Relaxed structures: Zn3S2Se

Biaxial strain was applied to Zn3S2Se in the (0001) plane. Positive strain is tensile. Indices refer to the conventional cell of the ordered crystal (P3m1). On the cubic axes of the simpler crystal in which S and Se aren't told apart, (0001) is of the type {111}. The atoms and the rest of the lattice relaxed, so that the only stress is the imposed one.

Zn3S2Se (P3m1), relaxed in optB88-vdW (SIESTA):
{"group": "P3m1", "cell": {"a": 3.931, "c": 19.305}, "sites": [["S", "1a", 0, 0, 0.1278], ["S", "1b", "1/3", "2/3", 0.4512], ["S", "1b", "1/3", "2/3", 0.9661], ["S", "1c", "2/3", "1/3", 0.2895], ["Se", "1a", 0, 0, 0.6191], ["Se", "1c", "2/3", "1/3", 0.7956], ["Zn", "1a", 0, 0, 0.005], ["Zn", "1a", 0, 0, 0.4899], ["Zn", "1b", "1/3", "2/3", 0.3283], ["Zn", "1b", "1/3", "2/3", 0.8438], ["Zn", "1c", "2/3", "1/3", 0.1666], ["Zn", "1c", "2/3", "1/3", 0.667]]}

Zn3S2Se (P3m1), +1.5% biaxial strain in the (0001) plane, relaxed in r2SCAN (VASP):
{"group": "P3m1", "cell": {"a": 3.932, "c": 18.822}, "sites": [["S", "1a", 0, 0, 0.1281], ["S", "1b", "1/3", "2/3", 0.4523], ["S", "1b", "1/3", "2/3", 0.966], ["S", "1c", "2/3", "1/3", 0.2901], ["Se", "1a", 0, 0, 0.6206], ["Se", "1c", "2/3", "1/3", 0.7962], ["Zn", "1a", 0, 0, 0.004], ["Zn", "1a", 0, 0, 0.4902], ["Zn", "1b", "1/3", "2/3", 0.3279], ["Zn", "1b", "1/3", "2/3", 0.8422], ["Zn", "1c", "2/3", "1/3", 0.1659], ["Zn", "1c", "2/3", "1/3", 0.6664]]}

Zn3S2Se (P3m1), +1.5% biaxial strain in the (0001) plane, relaxed in PBEsol (GPAW):
{"group": "P3m1", "cell": {"a": 3.909, "c": 18.698}, "sites": [["S", "1a", 0, 0, 0.1283], ["S", "1b", "1/3", "2/3", 0.4524], ["S", "1b", "1/3", "2/3", 0.9663], ["S", "1c", "2/3", "1/3", 0.2903], ["Se", "1a", 0, 0, 0.6203], ["Se", "1c", "2/3", "1/3", 0.7962], ["Zn", "1a", 0, 0, 0.0039], ["Zn", "1a", 0, 0, 0.4898], ["Zn", "1b", "1/3", "2/3", 0.328], ["Zn", "1b", "1/3", "2/3", 0.8423], ["Zn", "1c", "2/3", "1/3", 0.1659], ["Zn", "1c", "2/3", "1/3", 0.6662]]}

Zn3S2Se (P3m1), +1.5% biaxial strain in the (0001) plane, relaxed in PBE (VASP):
{"group": "P3m1", "cell": {"a": 3.978, "c": 19.049}, "sites": [["S", "1a", 0, 0, 0.1281], ["S", "1b", "1/3", "2/3", 0.4522], ["S", "1b", "1/3", "2/3", 0.9661], ["S", "1c", "2/3", "1/3", 0.2902], ["Se", "1a", 0, 0, 0.6204], ["Se", "1c", "2/3", "1/3", 0.7962], ["Zn", "1a", 0, 0, 0.0041], ["Zn", "1a", 0, 0, 0.4899], ["Zn", "1b", "1/3", "2/3", 0.3281], ["Zn", "1b", "1/3", "2/3", 0.8424], ["Zn", "1c", "2/3", "1/3", 0.1661], ["Zn", "1c", "2/3", "1/3", 0.6662]]}

Zn3S2Se (P3m1), +1.5% biaxial strain in the (0001) plane, relaxed in optB88-vdW (SIESTA):
{"group": "P3m1", "cell": {"a": 3.991, "c": 19.118}, "sites": [["S", "1a", 0, 0, 0.1285], ["S", "1b", "1/3", "2/3", 0.4519], ["S", "1b", "1/3", "2/3", 0.9668], ["S", "1c", "2/3", "1/3", 0.2902], ["Se", "1a", 0, 0, 0.6198], ["Se", "1c", "2/3", "1/3", 0.7964], ["Zn", "1a", 0, 0, 0.0044], ["Zn", "1a", 0, 0, 0.4891], ["Zn", "1b", "1/3", "2/3", 0.3277], ["Zn", "1b", "1/3", "2/3", 0.843], ["Zn", "1c", "2/3", "1/3", 0.166], ["Zn", "1c", "2/3", "1/3", 0.6661]]}

Zn3S2Se (P3m1), +3% biaxial strain in the (0001) plane, relaxed in r2SCAN (VASP):
{"group": "P3m1", "cell": {"a": 3.99, "c": 18.663}, "sites": [["S", "1a", 0, 0, 0.1286], ["S", "1b", "1/3", "2/3", 0.4531], ["S", "1b", "1/3", "2/3", 0.9665], ["S", "1c", "2/3", "1/3", 0.2908], ["Se", "1a", 0, 0, 0.6213], ["Se", "1c", "2/3", "1/3", 0.7968], ["Zn", "1a", 0, 0, 0.0032], ["Zn", "1a", 0, 0, 0.4897], ["Zn", "1b", "1/3", "2/3", 0.3277], ["Zn", "1b", "1/3", "2/3", 0.8415], ["Zn", "1c", "2/3", "1/3", 0.1654], ["Zn", "1c", "2/3", "1/3", 0.6655]]}

Zn3S2Se (P3m1), +3% biaxial strain in the (0001) plane, relaxed in PBEsol (GPAW):
{"group": "P3m1", "cell": {"a": 3.966, "c": 18.526}, "sites": [["S", "1a", 0, 0, 0.1289], ["S", "1b", "1/3", "2/3", 0.4531], ["S", "1b", "1/3", "2/3", 0.9668], ["S", "1c", "2/3", "1/3", 0.291], ["Se", "1a", 0, 0, 0.6211], ["Se", "1c", "2/3", "1/3", 0.7968], ["Zn", "1a", 0, 0, 0.0033], ["Zn", "1a", 0, 0, 0.4893], ["Zn", "1b", "1/3", "2/3", 0.3275], ["Zn", "1b", "1/3", "2/3", 0.8415], ["Zn", "1c", "2/3", "1/3", 0.1654], ["Zn", "1c", "2/3", "1/3", 0.6654]]}

Zn3S2Se (P3m1), +3% biaxial strain in the (0001) plane, relaxed in PBE (VASP):
{"group": "P3m1", "cell": {"a": 4.037, "c": 18.889}, "sites": [["S", "1a", 0, 0, 0.1286], ["S", "1b", "1/3", "2/3", 0.4528], ["S", "1b", "1/3", "2/3", 0.9665], ["S", "1c", "2/3", "1/3", 0.2907], ["Se", "1a", 0, 0, 0.6211], ["Se", "1c", "2/3", "1/3", 0.7968], ["Zn", "1a", 0, 0, 0.0035], ["Zn", "1a", 0, 0, 0.4895], ["Zn", "1b", "1/3", "2/3", 0.3277], ["Zn", "1b", "1/3", "2/3", 0.8416], ["Zn", "1c", "2/3", "1/3", 0.1656], ["Zn", "1c", "2/3", "1/3", 0.6655]]}

Zn3S2Se (P3m1), +3% biaxial strain in the (0001) plane, relaxed in optB88-vdW (SIESTA):
{"group": "P3m1", "cell": {"a": 4.05, "c": 18.944}, "sites": [["S", "1a", 0, 0, 0.129], ["S", "1b", "1/3", "2/3", 0.4527], ["S", "1b", "1/3", "2/3", 0.9671], ["S", "1c", "2/3", "1/3", 0.2908], ["Se", "1a", 0, 0, 0.6208], ["Se", "1c", "2/3", "1/3", 0.797], ["Zn", "1a", 0, 0, 0.0036], ["Zn", "1a", 0, 0, 0.4888], ["Zn", "1b", "1/3", "2/3", 0.3273], ["Zn", "1b", "1/3", "2/3", 0.8421], ["Zn", "1c", "2/3", "1/3", 0.1654], ["Zn", "1c", "2/3", "1/3", 0.6655]]}

Zn3S2Se (P3m1), +4.5% biaxial strain in the (0001) plane, relaxed in r2SCAN (VASP):
{"group": "P3m1", "cell": {"a": 4.048, "c": 18.499}, "sites": [["S", "1a", 0, 0, 0.1291], ["S", "1b", "1/3", "2/3", 0.4536], ["S", "1b", "1/3", "2/3", 0.967], ["S", "1c", "2/3", "1/3", 0.2913], ["Se", "1a", 0, 0, 0.622], ["Se", "1c", "2/3", "1/3", 0.7974], ["Zn", "1a", 0, 0, 0.0028], ["Zn", "1a", 0, 0, 0.4893], ["Zn", "1b", "1/3", "2/3", 0.3272], ["Zn", "1b", "1/3", "2/3", 0.8408], ["Zn", "1c", "2/3", "1/3", 0.1648], ["Zn", "1c", "2/3", "1/3", 0.6647]]}

Zn3S2Se (P3m1), +4.5% biaxial strain in the (0001) plane, relaxed in PBEsol (GPAW):
{"group": "P3m1", "cell": {"a": 4.024, "c": 18.365}, "sites": [["S", "1a", 0, 0, 0.1294], ["S", "1b", "1/3", "2/3", 0.4537], ["S", "1b", "1/3", "2/3", 0.9672], ["S", "1c", "2/3", "1/3", 0.2915], ["Se", "1a", 0, 0, 0.6219], ["Se", "1c", "2/3", "1/3", 0.7975], ["Zn", "1a", 0, 0, 0.0027], ["Zn", "1a", 0, 0, 0.4888], ["Zn", "1b", "1/3", "2/3", 0.327], ["Zn", "1b", "1/3", "2/3", 0.8407], ["Zn", "1c", "2/3", "1/3", 0.1648], ["Zn", "1c", "2/3", "1/3", 0.6647]]}

Zn3S2Se (P3m1), +4.5% biaxial strain in the (0001) plane, relaxed in PBE (VASP):
{"group": "P3m1", "cell": {"a": 4.096, "c": 18.738}, "sites": [["S", "1a", 0, 0, 0.129], ["S", "1b", "1/3", "2/3", 0.4533], ["S", "1b", "1/3", "2/3", 0.9667], ["S", "1c", "2/3", "1/3", 0.2911], ["Se", "1a", 0, 0, 0.6218], ["Se", "1c", "2/3", "1/3", 0.7972], ["Zn", "1a", 0, 0, 0.0031], ["Zn", "1a", 0, 0, 0.4893], ["Zn", "1b", "1/3", "2/3", 0.3274], ["Zn", "1b", "1/3", "2/3", 0.8409], ["Zn", "1c", "2/3", "1/3", 0.1652], ["Zn", "1c", "2/3", "1/3", 0.665]]}

Zn3S2Se (P3m1), +4.5% biaxial strain in the (0001) plane, relaxed in optB88-vdW (SIESTA):
{"group": "P3m1", "cell": {"a": 4.109, "c": 18.746}, "sites": [["S", "1a", 0, 0, 0.1296], ["S", "1b", "1/3", "2/3", 0.4534], ["S", "1b", "1/3", "2/3", 0.9677], ["S", "1c", "2/3", "1/3", 0.2915], ["Se", "1a", 0, 0, 0.6216], ["Se", "1c", "2/3", "1/3", 0.7977], ["Zn", "1a", 0, 0, 0.003], ["Zn", "1a", 0, 0, 0.4883], ["Zn", "1b", "1/3", "2/3", 0.3266], ["Zn", "1b", "1/3", "2/3", 0.8413], ["Zn", "1c", "2/3", "1/3", 0.1648], ["Zn", "1c", "2/3", "1/3", 0.6646]]}

Zn3S2Se (P3m1), +4.5% biaxial strain in the (0001) plane, other dimensions held, relaxed in r2SCAN (VASP):
{"group": "P3m1", "cell": {"a": 4.048, "c": 18.985}, "sites": [["S", "1a", 0, 0, 0.1282], ["S", "1b", "1/3", "2/3", 0.4527], ["S", "1b", "1/3", "2/3", 0.9659], ["S", "1c", "2/3", "1/3", 0.2904], ["Se", "1a", 0, 0, 0.6213], ["Se", "1c", "2/3", "1/3", 0.7966], ["Zn", "1a", 0, 0, 0.0036], ["Zn", "1a", 0, 0, 0.4902], ["Zn", "1b", "1/3", "2/3", 0.3281], ["Zn", "1b", "1/3", "2/3", 0.8415], ["Zn", "1c", "2/3", "1/3", 0.1658], ["Zn", "1c", "2/3", "1/3", 0.6658]]}

Zn3S2Se (P3m1), +4.5% biaxial strain in the (0001) plane, other dimensions held, relaxed in PBEsol (GPAW):
{"group": "P3m1", "cell": {"a": 4.024, "c": 18.878}, "sites": [["S", "1a", 0, 0, 0.1283], ["S", "1b", "1/3", "2/3", 0.4528], ["S", "1b", "1/3", "2/3", 0.9661], ["S", "1c", "2/3", "1/3", 0.2905], ["Se", "1a", 0, 0, 0.6212], ["Se", "1c", "2/3", "1/3", 0.7966], ["Zn", "1a", 0, 0, 0.0036], ["Zn", "1a", 0, 0, 0.4899], ["Zn", "1b", "1/3", "2/3", 0.328], ["Zn", "1b", "1/3", "2/3", 0.8415], ["Zn", "1c", "2/3", "1/3", 0.1658], ["Zn", "1c", "2/3", "1/3", 0.6657]]}

Zn3S2Se (P3m1), +4.5% biaxial strain in the (0001) plane, other dimensions held, relaxed in PBE (VASP):
{"group": "P3m1", "cell": {"a": 4.096, "c": 19.221}, "sites": [["S", "1a", 0, 0, 0.1281], ["S", "1b", "1/3", "2/3", 0.4525], ["S", "1b", "1/3", "2/3", 0.9659], ["S", "1c", "2/3", "1/3", 0.2903], ["Se", "1a", 0, 0, 0.6211], ["Se", "1c", "2/3", "1/3", 0.7966], ["Zn", "1a", 0, 0, 0.0038], ["Zn", "1a", 0, 0, 0.4901], ["Zn", "1b", "1/3", "2/3", 0.3282], ["Zn", "1b", "1/3", "2/3", 0.8416], ["Zn", "1c", "2/3", "1/3", 0.166], ["Zn", "1c", "2/3", "1/3", 0.6658]]}

Zn3S2Se (P3m1), +4.5% biaxial strain in the (0001) plane, other dimensions held, relaxed in optB88-vdW (SIESTA):
{"group": "P3m1", "cell": {"a": 4.109, "c": 19.306}, "sites": [["S", "1a", 0, 0, 0.1285], ["S", "1b", "1/3", "2/3", 0.4524], ["S", "1b", "1/3", "2/3", 0.9666], ["S", "1c", "2/3", "1/3", 0.2904], ["Se", "1a", 0, 0, 0.6208], ["Se", "1c", "2/3", "1/3", 0.7969], ["Zn", "1a", 0, 0, 0.0038], ["Zn", "1a", 0, 0, 0.4894], ["Zn", "1b", "1/3", "2/3", 0.3277], ["Zn", "1b", "1/3", "2/3", 0.8423], ["Zn", "1c", "2/3", "1/3", 0.1656], ["Zn", "1c", "2/3", "1/3", 0.6658]]}
